FeNi2As2O9 (P1)

The starting structure is that of Zn2VP2O9 (I4cm), with Zn replaced by Ni, V replaced by Fe, and P replaced by As.

Method
VASP relaxed the atoms and the lattice in PBE+U, with PBE PAW potentials (O, Fe_pv, Ni_pv, As), a 520 eV cutoff, Gaussian smearing of 0.05 eV, U = 5.3 eV on Fe d, U = 6.2 eV on Ni d and 4×4×4 k-points along the computed cell's own vectors. r2SCAN was run once at that geometry, with no U, from the same starting spins. The spins are collinear and spin–orbit coupling is left out, so no moment has an orbital part. An atom's moment is the part within a sphere round it, so the atoms' moments needn't add up to the cell's. In a test, such moments on V to Ni lay typically 0.2 to 0.4 μB from measured ordered moments. In a test, a search of spin orders like the one below ended with antiparallel spins for three in four known antiferromagnets, and with parallel ones for seven in eight ferromagnets.

Computing times, on virtual CPUs of a shared Intel Xeon server
Method | k-points | Work | Runs | Total CPU time
PBE+U (VASP) | 4×4×4 | 1 cell of 28 atoms, relaxed | 85 | 140 h
r2SCAN (VASP) | 4×4×4 | 1 cell of 28 atoms, fixed geometry | 1 | 6.8 h
A total includes any relaxation, mostly from another method's geometry, and further runs for band edges, spin states, other properties or references, whose cells and meshes can differ.

The PBE+U formation energy is against the pure elements, each relaxed by the same method but with no U on Fe or Ni. It includes the fitted corrections of Wang et al. (2021) that the Materials Project uses: −0.687 eV for each O, −2.256 eV for each Fe and −2.541 eV for each Ni. In a test on known compounds, such values lay typically 0.05 eV per atom from measured enthalpies, and over 0.18 in one case of ten. It doesn't show whether the crystal is stable against other compounds.

Results
Net spin moment of the 28-atom cell: PBE+U gives 0.00 μB, r2SCAN gives 0.00 μB
Formation energy: PBE+U gives −1.428 eV/atom
Volume: PBE+U gives 14.15 Å³ per atom

In PBE+U the state given has antiparallel spins that cancel, and a gap at the computed k-points. Its spins started with sizes of 5 μB on Fe and 3 μB on Ni. The crystal was first relaxed from a start with parallel spins, and two other patterns of signs were then tried at that geometry. The lower lay 21 meV per atom of Fe or Ni below the first state, so it was relaxed in its turn and was taken further. The first had antiparallel spins that don't cancel, with a net moment of 16.00 μB for this cell. An order that wasn't tried may lie lower. While the symmetry was kept, the lowest of these states had partly filled d levels and no gap. So it was relaxed again with no symmetry, which lets the d orbitals fill otherwise. That lowered it by 32 meV per atom, and gave the structure and values here. The orders weren't compared again. Any distortions of under 0.02 Å were then averaged out. The crystal started in the space group I4cm and ended in P1. That change may belong to this one state at 0 K, and need not be seen in a sample.

Structure
The crystal is triclinic (P1). Its 28-atom cell in JSON:
{"lattice_angstrom": [[-4.6305, 4.6923, 4.5823], [4.669, -4.6367, 4.5644], [4.6253, 4.6315, -4.5242]], "species": ["O", "O", "O", "O", "O", "O", "O", "O", "O", "O", "O", "O", "O", "O", "O", "O", "O", "O", "Fe", "Fe", "Ni", "Ni", "Ni", "Ni", "As", "As", "As", "As"], "fractional": [[0.1069, 0.1201, 0.9988], [0.6822, 0.182, 0.317], [0.7327, 0.6847, 0.7035], [0.5074, 0.4505, 0.3095], [0.4367, 0.1286, 0.9508], [0.5104, 0.5009, 0.9949], [0.1584, 0.2143, 0.6997], [0.6844, 0.8774, 0.4452], [0.1366, 0.8444, 0.505], [0.9888, 0.0405, 0.3045], [0.8554, 0.4277, 0.1622], [0.0398, 0.7441, 0.0537], [0.2057, 0.5151, 0.0643], [0.8454, 0.3474, 0.7141], [0.6819, 0.9824, 0.9518], [0.361, 0.6657, 0.5027], [0.4221, 0.172, 0.5235], [0.1845, 0.6381, 0.7561], [0.3139, 0.3139, 0.0043], [0.9143, 0.9176, 0.0026], [0.8768, 0.1479, 0.5072], [0.1337, 0.6419, 0.2751], [0.3628, 0.8588, 0.7352], [0.6392, 0.3715, 0.5146], [0.0749, 0.5707, 0.8883], [0.5807, 0.6927, 0.4941], [0.1929, 0.0734, 0.5058], [0.6866, 0.1986, 0.1082]]}

Spin moments in μB, in the same order of atoms:
PBE+U: 0.28 −0.04 0.03 −0.02 0.00 −0.75 −0.04 −0.02 −0.05 0.03 −0.04 0.04 0.00 −0.05 0.03 −0.04 −0.02 −0.03 3.80 4.24 −1.80 −1.80 −1.80 −1.80 0.00 −0.01 0.00 −0.01
r2SCAN: 0.43 −0.07 0.04 0.00 0.01 −0.71 −0.01 −0.04 −0.08 0.04 −0.05 0.05 0.01 −0.09 0.04 −0.07 −0.04 −0.05 3.44 4.04 −1.69 −1.68 −1.68 −1.68 0.00 −0.01 0.00 −0.01